Tetragonal Ba2Ca6ZnAg3 from first principles

This crystal was derived from BaSr3Zn2 (P4mm) by replacing Sr by Ca, then replacing 75% of the Zn by Ag in an ordered pattern.

Structure relaxed by r2SCAN in our DFT code. Relaxed separately: the hybrid HSE06 (our DFT code), PBEsol (our DFT code) and the machine-learned potential PET-OMAD-S.

Computing times, on virtual CPUs of a shared AMD EPYC server
Method | k-points | One run
r2SCAN (our DFT code) | 6×6×6 | 2.2 min on 1 CPU
PBEsol (our DFT code) | 6×6×6 | 2.3 min on 1 CPU
MS-B86bl (VASP) | 6×6×6 | not given
r2SCAN+SOC (our DFT code) | 6×6×6 | 2.3 min on 4 CPUs
HSE06 (our DFT code) | 6×6×6 | 80 s on 16 CPUs
HISS (our DFT code) | 6×6×6 | 90 s on 16 CPUs
PET-OMAD-S | n/a | under 1 s on 1 CPU
One run is the wall time to compute the 12-atom cell from scratch, at fixed geometry with those k-points, plus any analysis of its bands, orbitals and charges, which differs between methods.

HSE06 tends to make a metal's bands too wide and its moments too large, so a GGA is often nearer to measurement. The density of states is a broadened average over interpolated bands, and can be 20% or more from the value at the Fermi level itself.

{"space_group": "I4mm (No. 107)", "abc_angstrom": [5.417, 5.417, 27.377], "angles": [90, 90, 90], "sites": [["Ag", "4b", 0, 0.5, 0.3097], ["Ag", "2a", 0, 0, 0.5816], ["Zn", "2a", 0, 0, 0.0812], ["Ca", "4b", 0, 0.5, 0.1392], ["Ca", "2a", 0, 0, 0.7464], ["Ca", "2a", 0, 0, 0.2456], ["Ca", "2a", 0, 0, 0.8747], ["Ca", "2a", 0, 0, 0.3743], ["Ba", "4b", 0, 0.5, 0.0016]]}

Property | r2SCAN | HSE06 | PBEsol | PET-OMAD-S
Formation energy (eV/atom) | −0.160 | −0.143 | −0.163 | −0.153
Volume per atom (Å³) | 33.47 | 34.78 | 31.71 | 31.93
Bulk modulus (GPa) | n/a | n/a | 24 | 23
Density of states within 0.4 eV of E_F (states/eV per atom) | 0.83 | 0.74 | 0.86 | n/a
Shear modulus (GPa) | n/a | n/a | 13 | 13
Debye temperature from elasticity (K) | n/a | n/a | 190 | 193

It has no band gap in r2SCAN. It has none in HSE06 or HISS either.

At 0 K, r2SCAN finds no imaginary vibration at the zone centre. Its r2SCAN energy of mixing from BaCa3Zn2 and BaCa3Ag2 in the P4mm structure is +4 meV/atom.